Relaxed structures: CoTiO3

Films of CoTiO3 with (0001) faces were cut to different thicknesses. Each has the bulk's composition, and bare surfaces. The in-plane lattice was held at the bulk's, and all atoms relaxed.

The (0001) surface of CoTiO3 (R-3), 4.6 Å film, spin-polarized, relaxed in PBEsol (Quantum ESPRESSO):
10
Lattice="4.9884 0 0 -2.4942 4.3201 0 0 0 17.1817" pbc="T T F"
Co 0 2.88 7.398
O 3.406 0.135 7.464
O 0.908 1.303 7.464
O 3.169 2.882 7.464
Ti 0 0 8.602
Ti 2.494 1.44 8.579
O 1.586 0.137 9.717
O 4.077 1.305 9.717
O 1.819 2.878 9.717
Co 0 2.88 9.784
